Orthorhombic Na2ZnGeO4 from first principles

Na2ZnGeO4 was modelled from Na2CdGeO4 (Pmm2; itself made from LiMnO2 by substitution) by replacing Cd by Zn.

Structure relaxed by PBEsol in the program VASP. Also run on that structure: the hybrid r2SCAN0 (VASP). Relaxed separately: the machine-learned potential MACE-MPA-0.

Computing times, on virtual CPUs of a shared server
Method | k-points | One run
PBEsol (VASP) | 8×6×4 | 94 s on 1 CPU
SCAN (VASP) | 8×6×4 | 6 min on 2 CPUs
r2SCAN0 (VASP) | 5×3×2 | 6.7 min on 2 CPUs
MACE-MPA-0 | n/a | under 1 s on 1 CPU
One run is the wall time to compute the 8-atom cell from scratch, at fixed geometry with those k-points, plus any analysis of its bands, orbitals and charges, which differs between methods.

A machine-learned potential finds that this structure, once disturbed, distorts and gains at least 73 meV per atom.

Property | PBEsol | r2SCAN0 | MACE-MPA-0
Band gap (eV) | 0.00 | 2.42 | n/a
Formation energy (eV/atom) | −1.563 | n/a | −1.601
Volume per atom (Å³) | 10.52 | n/a | 10.99
Highest TO phonon at Γ (cm⁻¹) | 612 | n/a | 574

It has no band gap in PBEsol.

At 0 K, PBEsol finds it unstable, with imaginary vibration at the zone centre (down to 286i cm⁻¹).

The crystal is orthorhombic (Pmm2). Its primitive cell in JSON:
{"lattice_angstrom": [[2.9132, 0.0, 0.0], [0.0, 4.2926, 0.0], [0.0, 0.0, 6.7318]], "species": ["O", "O", "O", "O", "Na", "Na", "Ge", "Zn"], "fractional": [[0.5, 0.0, 0.3405], [0.0, 0.5, 0.065], [0.5, 0.0, 0.8981], [0.0, 0.5, 0.6936], [0.5, 0.5, 0.3766], [0.0, 0.0, 0.6066], [0.5, 0.5, 0.878], [0.0, 0.0, 0.1417]]}

Zn has 6 O at 1.98 to 2.21 Å; Ge has 6 O at 1.91 to 2.15 Å.